SnCSi2S8 (P3m1)

SnCSi2S8 was derived from SnGeSi2O8 (P3m1; itself made from SiO2 by substitution) by replacing Ge by C, then replacing O by S.

Method
Structure relaxed by PBEsol in a DFT program. Relaxed separately: the machine-learned potential SevenNet-l3i5.

Computing times, on virtual CPUs of a shared Intel Xeon (Granite Rapids) server
Method | k-points | One run
PBEsol | 6×6×3 | 2.3 min on 1 CPU
r2SCAN | 6×6×3 | 60 s on 1 CPU
SevenNet-l3i5 | n/a | under 1 s on 1 CPU
One run is the wall time to compute the 12-atom cell from scratch, at fixed geometry with those k-points, plus any analysis of its bands, orbitals and charges, which differs between methods.

A machine-learned potential finds that this structure, once disturbed, distorts and gains at least 381 meV per atom. The density of states is a broadened average over interpolated bands, and can be 20% or more from the value at the Fermi level itself. The orbitals' densities at the program's own Fermi level add up to more than the PBEsol density of states. Two such values in three are over 10% too low, and some by half. The formation energy's elemental references include diamond-cubic C and the S8 molecule.

Structure
The crystal is trigonal (P3m1). Its primitive cell in POSCAR format:
SnCSi2S8
1.0
6.6537 0 0
-3.3269 5.7623 0
0 0 12.9881
S Si C Sn
8 2 1 1
Direct
0.3725 0.1862 0.0506
0.8502 0.7004 0.4586
0.8502 0.1498 0.4586
0.8138 0.1862 0.0506
0 0 0.7196
0.6667 0.3333 0.2876
0.2996 0.1498 0.4586
0.8138 0.6275 0.0506
0.6667 0.3333 0.4468
0 0 0.5624
0.6667 0.3333 0.0348
0 0 0.9212

Properties
Property | Method and value
Formation energy (eV/atom) | PBEsol gives 0.209, SevenNet-l3i5 gives 0.152
Volume per atom (Å³) | PBEsol gives 41.50, SevenNet-l3i5 gives 45.71
Density of states within 0.4 eV of E_F (states/eV per atom) | PBEsol gives 0.59

It has no band gap in PBEsol, and the states at the Fermi level are mainly S p.

Stability
At 0 K, SevenNet-l3i5 finds it unstable, with imaginary vibration at the zone centre (down to 135i cm⁻¹). In PBEsol it is unstable against its elements.